Relaxed structures: K2ZnGe2O6

In K2ZnGe2O6, one Zn atom in 4 was replaced by Al, In or Hg. All runs used one cell of 44 atoms, in which the atoms and the lattice relaxed.

K2ZnGe2O6 (C2221), relaxed in r2SCAN:
{"group": "C222_1", "cell": {"a": 6.374, "b": 9.806, "c": 10.826}, "sites": [["Ge", "8c", 0.1596, 0.4908, 0.8607], ["K", "8c", 0.1114, 0.1735, 0.0764], ["O", "4a", 0.0055, 0.5, 0], ["O", "4b", 0, 0.426, 0.25], ["O", "8c", 0.1198, 0.0919, 0.6177], ["O", "8c", 0.2123, 0.3233, 0.8224], ["Zn", "4b", 0, 0.2011, 0.75]]}

K2ZnGe2O6 (C2221), relaxed in PBEsol:
{"group": "C222_1", "cell": {"a": 6.388, "b": 9.808, "c": 10.804}, "sites": [["Ge", "8c", 0.1605, 0.493, 0.8599], ["K", "8c", 0.1078, 0.1733, 0.0781], ["O", "4a", 0.0049, 0.5, 0], ["O", "4b", 0, 0.421, 0.25], ["O", "8c", 0.1188, 0.095, 0.6168], ["O", "8c", 0.2156, 0.3257, 0.8191], ["Zn", "4b", 0, 0.204, 0.75]]}

K2ZnGe2O6 (C2221), relaxed in HSE06:
{"group": "C222_1", "cell": {"a": 6.472, "b": 9.879, "c": 10.837}, "sites": [["Ge", "8c", 0.1596, 0.4925, 0.8598], ["K", "8c", 0.1022, 0.1743, 0.0781], ["O", "4a", 0.0118, 0.5, 0], ["O", "4b", 0, 0.4261, 0.25], ["O", "8c", 0.1238, 0.0933, 0.6199], ["O", "8c", 0.2106, 0.3268, 0.8202], ["Zn", "4b", 0, 0.2037, 0.75]]}

Al substituting for Zn in K2ZnGe2O6 (C2221), 1 in 4, relaxed in r2SCAN:
{"group": "C2", "cell": {"a": 22.65, "b": 9.702, "c": 6.463, "beta": 106.3}, "sites": [["Al", "2b", 0, 0.6742, 0.5], ["Ge", "4c", 0.0537, 0.881, 0.2135], ["Ge", "4c", 0.0554, 0.3898, 0.7087], ["Ge", "4c", 0.1949, 0.3678, 0.8501], ["Ge", "4c", 0.1949, 0.8596, 0.3579], ["K", "4c", 0.0863, 0.0567, 0.69], ["K", "4c", 0.0911, 0.5463, 0.1965], ["K", "4c", 0.1638, 0.1972, 0.2649], ["K", "4c", 0.1666, 0.7057, 0.78], ["O", "2a", 0, 0.7946, 0], ["O", "2b", 0, 0.303, 0.5], ["O", "4c", 0.0344, 0.5638, 0.7206], ["O", "4c", 0.0362, 0.0518, 0.246], ["O", "4c", 0.058, 0.7763, 0.4425], ["O", "4c", 0.0647, 0.2967, 0.9452], ["O", "4c", 0.1241, 0.8591, 0.1413], ["O", "4c", 0.1254, 0.3844, 0.6282], ["O", "4c", 0.1818, 0.9604, 0.5637], ["O", "4c", 0.1852, 0.47, 0.0594], ["O", "4c", 0.2102, 0.1962, 0.9169], ["O", "4c", 0.2163, 0.6919, 0.434], ["O", "4c", 0.2472, 0.9476, 0.2454], ["Zn", "2a", 0, 0.1786, 0], ["Zn", "4c", 0.2477, 0.0726, 0.7469]]}

Al substituting for Zn in K2ZnGe2O6 (C2221), 1 in 4, relaxed in PBEsol:
{"group": "C2", "cell": {"a": 22.637, "b": 9.709, "c": 6.455, "beta": 106.37}, "sites": [["Al", "2b", 0, 0.6718, 0.5], ["Ge", "4c", 0.0536, 0.8795, 0.2142], ["Ge", "4c", 0.0552, 0.3875, 0.7095], ["Ge", "4c", 0.1951, 0.3696, 0.8511], ["Ge", "4c", 0.1952, 0.8616, 0.3589], ["K", "4c", 0.0858, 0.0561, 0.6878], ["K", "4c", 0.0904, 0.5457, 0.1936], ["K", "4c", 0.1644, 0.1974, 0.2636], ["K", "4c", 0.1673, 0.7064, 0.7789], ["O", "2a", 0, 0.7905, 0], ["O", "2b", 0, 0.2983, 0.5], ["O", "4c", 0.0332, 0.5615, 0.7238], ["O", "4c", 0.0349, 0.0502, 0.2482], ["O", "4c", 0.0589, 0.7741, 0.4456], ["O", "4c", 0.0652, 0.2938, 0.9481], ["O", "4c", 0.1242, 0.8594, 0.1394], ["O", "4c", 0.1252, 0.384, 0.6262], ["O", "4c", 0.1816, 0.9629, 0.5655], ["O", "4c", 0.1846, 0.4728, 0.0602], ["O", "4c", 0.2115, 0.1979, 0.9217], ["O", "4c", 0.2176, 0.6938, 0.4382], ["O", "4c", 0.2472, 0.9521, 0.2455], ["Zn", "2a", 0, 0.176, 0], ["Zn", "4c", 0.2478, 0.0753, 0.7471]]}

In substituting for Zn in K2ZnGe2O6 (C2221), 1 in 4, relaxed in r2SCAN:
{"group": "C2", "cell": {"a": 22.638, "b": 9.893, "c": 6.447, "beta": 105.54}, "sites": [["Ge", "4c", 0.0544, 0.3731, 0.3914], ["Ge", "4c", 0.0585, 0.8621, 0.9109], ["Ge", "4c", 0.1937, 0.3835, 0.5342], ["Ge", "4c", 0.1961, 0.8802, 0.0442], ["In", "2b", 0, 0.0684, 0.5], ["K", "4c", 0.0889, 0.7022, 0.4817], ["K", "4c", 0.0906, 0.2054, 0.985], ["K", "4c", 0.163, 0.5489, 0.0531], ["K", "4c", 0.1723, 0.049, 0.5767], ["O", "2a", 0, 0.9461, 0], ["O", "2b", 0, 0.4556, 0.5], ["O", "4c", 0.0328, 0.2086, 0.3082], ["O", "4c", 0.038, 0.6988, 0.8276], ["O", "4c", 0.0666, 0.4744, 0.1872], ["O", "4c", 0.0743, 0.9674, 0.7121], ["O", "4c", 0.123, 0.3732, 0.612], ["O", "4c", 0.1269, 0.8669, 0.1334], ["O", "4c", 0.1854, 0.2834, 0.3068], ["O", "4c", 0.1855, 0.7801, 0.8155], ["O", "4c", 0.2127, 0.5504, 0.5035], ["O", "4c", 0.2147, 0.047, 0.0118], ["O", "4c", 0.2471, 0.2997, 0.748], ["Zn", "2a", 0, 0.5785, 0], ["Zn", "4c", 0.2496, 0.6714, 0.7489]]}

In substituting for Zn in K2ZnGe2O6 (C2221), 1 in 4, relaxed in PBEsol:
{"group": "C2", "cell": {"a": 22.617, "b": 9.901, "c": 6.446, "beta": 105.65}, "sites": [["Ge", "4c", 0.0542, 0.3749, 0.3904], ["Ge", "4c", 0.0579, 0.864, 0.9085], ["Ge", "4c", 0.194, 0.3811, 0.5338], ["Ge", "4c", 0.1963, 0.8788, 0.0425], ["In", "2b", 0, 0.0729, 0.5], ["K", "4c", 0.0879, 0.7029, 0.4826], ["K", "4c", 0.0903, 0.2057, 0.9866], ["K", "4c", 0.1637, 0.5498, 0.0571], ["K", "4c", 0.1728, 0.0478, 0.5778], ["O", "2a", 0, 0.9511, 0], ["O", "2b", 0, 0.4596, 0.5], ["O", "4c", 0.0313, 0.2106, 0.3023], ["O", "4c", 0.0362, 0.7008, 0.8222], ["O", "4c", 0.0671, 0.477, 0.1863], ["O", "4c", 0.0739, 0.9688, 0.7069], ["O", "4c", 0.1231, 0.372, 0.6135], ["O", "4c", 0.1267, 0.8682, 0.1328], ["O", "4c", 0.1847, 0.7777, 0.8123], ["O", "4c", 0.185, 0.2799, 0.305], ["O", "4c", 0.2138, 0.5482, 0.5016], ["O", "4c", 0.2162, 0.0454, 0.0088], ["O", "4c", 0.2475, 0.2953, 0.7482], ["Zn", "2a", 0, 0.581, 0], ["Zn", "4c", 0.2494, 0.6688, 0.7487]]}

In substituting for Zn in K2ZnGe2O6 (C2221), 1 in 4, relaxed in HSE06:
{"group": "C2", "cell": {"a": 22.693, "b": 9.967, "c": 6.543, "beta": 105.79}, "sites": [["Ge", "4c", 0.0541, 0.3742, 0.3915], ["Ge", "4c", 0.058, 0.8632, 0.9094], ["Ge", "4c", 0.1942, 0.3826, 0.5338], ["Ge", "4c", 0.1966, 0.8791, 0.0448], ["In", "2b", 0, 0.0716, 0.5], ["K", "4c", 0.0883, 0.7021, 0.4883], ["K", "4c", 0.0898, 0.2028, 0.9941], ["K", "4c", 0.1626, 0.5504, 0.0598], ["K", "4c", 0.1734, 0.0503, 0.5868], ["O", "2a", 0, 0.9447, 0], ["O", "2b", 0, 0.4544, 0.5], ["O", "4c", 0.0321, 0.211, 0.3111], ["O", "4c", 0.0378, 0.7007, 0.8302], ["O", "4c", 0.0654, 0.4748, 0.1898], ["O", "4c", 0.0723, 0.9675, 0.7113], ["O", "4c", 0.1232, 0.3737, 0.6057], ["O", "4c", 0.1268, 0.8679, 0.1262], ["O", "4c", 0.1864, 0.2826, 0.3109], ["O", "4c", 0.1867, 0.7793, 0.8206], ["O", "4c", 0.2136, 0.5478, 0.5054], ["O", "4c", 0.2158, 0.0442, 0.0142], ["O", "4c", 0.2473, 0.3007, 0.7466], ["Zn", "2a", 0, 0.5804, 0], ["Zn", "4c", 0.2496, 0.6695, 0.7489]]}

Hg substituting for Zn in K2ZnGe2O6 (C2221), 1 in 4, relaxed in r2SCAN:
{"group": "C2", "cell": {"a": 22.555, "b": 9.927, "c": 6.424, "beta": 105.52}, "sites": [["Ge", "4c", 0.0542, 0.3743, 0.3875], ["Ge", "4c", 0.0588, 0.8619, 0.9138], ["Ge", "4c", 0.1939, 0.3839, 0.5308], ["Ge", "4c", 0.1961, 0.8775, 0.0457], ["Hg", "2b", 0, 0.0606, 0.5], ["K", "4c", 0.0879, 0.2063, 0.9722], ["K", "4c", 0.0889, 0.7032, 0.4823], ["K", "4c", 0.1637, 0.546, 0.0515], ["K", "4c", 0.1696, 0.0534, 0.5736], ["O", "2a", 0, 0.9461, 0], ["O", "2b", 0, 0.4552, 0.5], ["O", "4c", 0.0333, 0.2143, 0.2932], ["O", "4c", 0.0364, 0.7016, 0.8238], ["O", "4c", 0.0672, 0.4813, 0.19], ["O", "4c", 0.0783, 0.9653, 0.7228], ["O", "4c", 0.1232, 0.3741, 0.6094], ["O", "4c", 0.127, 0.8629, 0.1373], ["O", "4c", 0.1852, 0.2853, 0.301], ["O", "4c", 0.1856, 0.7757, 0.819], ["O", "4c", 0.2142, 0.5496, 0.5032], ["O", "4c", 0.2144, 0.0437, 0.0117], ["O", "4c", 0.2469, 0.2986, 0.7447], ["Zn", "2a", 0, 0.5803, 0], ["Zn", "4c", 0.2496, 0.1698, 0.2496]]}

Hg substituting for Zn in K2ZnGe2O6 (C2221), 1 in 4, relaxed in PBEsol:
{"group": "C2", "cell": {"a": 22.509, "b": 9.94, "c": 6.438, "beta": 105.68}, "sites": [["Ge", "4c", 0.0538, 0.3773, 0.3859], ["Ge", "4c", 0.0582, 0.8641, 0.9109], ["Ge", "4c", 0.1943, 0.3808, 0.5305], ["Ge", "4c", 0.1964, 0.8752, 0.044], ["Hg", "2b", 0, 0.0681, 0.5], ["K", "4c", 0.0875, 0.2054, 0.9757], ["K", "4c", 0.0876, 0.7051, 0.4829], ["K", "4c", 0.1644, 0.5466, 0.0565], ["K", "4c", 0.1703, 0.0525, 0.5775], ["O", "2a", 0, 0.9511, 0], ["O", "2b", 0, 0.461, 0.5], ["O", "4c", 0.0308, 0.2183, 0.2865], ["O", "4c", 0.0344, 0.704, 0.8183], ["O", "4c", 0.0678, 0.4851, 0.1899], ["O", "4c", 0.0781, 0.9673, 0.7192], ["O", "4c", 0.1231, 0.3729, 0.6095], ["O", "4c", 0.1268, 0.863, 0.1361], ["O", "4c", 0.1849, 0.2811, 0.3], ["O", "4c", 0.185, 0.7725, 0.8163], ["O", "4c", 0.2158, 0.5463, 0.5016], ["O", "4c", 0.2162, 0.041, 0.0094], ["O", "4c", 0.2469, 0.2933, 0.7455], ["Zn", "2a", 0, 0.5836, 0], ["Zn", "4c", 0.2498, 0.1662, 0.2499]]}

Hg substituting for Zn in K2ZnGe2O6 (C2221), 1 in 4, relaxed in HSE06:
{"group": "C2", "cell": {"a": 22.568, "b": 10.03, "c": 6.522, "beta": 105.79}, "sites": [["Ge", "4c", 0.0536, 0.3779, 0.3865], ["Ge", "4c", 0.058, 0.8635, 0.9099], ["Ge", "4c", 0.1945, 0.381, 0.5308], ["Ge", "4c", 0.1967, 0.8753, 0.0454], ["Hg", "2b", 0, 0.0722, 0.5], ["K", "4c", 0.0873, 0.203, 0.9828], ["K", "4c", 0.0876, 0.7049, 0.4871], ["K", "4c", 0.1638, 0.5476, 0.0601], ["K", "4c", 0.1709, 0.0531, 0.5854], ["O", "2a", 0, 0.9454, 0], ["O", "2b", 0, 0.4568, 0.5], ["O", "4c", 0.0308, 0.2207, 0.2919], ["O", "4c", 0.0356, 0.7044, 0.8247], ["O", "4c", 0.0664, 0.4841, 0.193], ["O", "4c", 0.0754, 0.9644, 0.7173], ["O", "4c", 0.1231, 0.3732, 0.602], ["O", "4c", 0.1267, 0.8641, 0.1282], ["O", "4c", 0.1863, 0.2823, 0.3063], ["O", "4c", 0.1868, 0.774, 0.8232], ["O", "4c", 0.2156, 0.5444, 0.5056], ["O", "4c", 0.2159, 0.0392, 0.0138], ["O", "4c", 0.247, 0.2979, 0.7446], ["Zn", "2a", 0, 0.5839, 0], ["Zn", "4c", 0.2498, 0.1659, 0.2498]]}
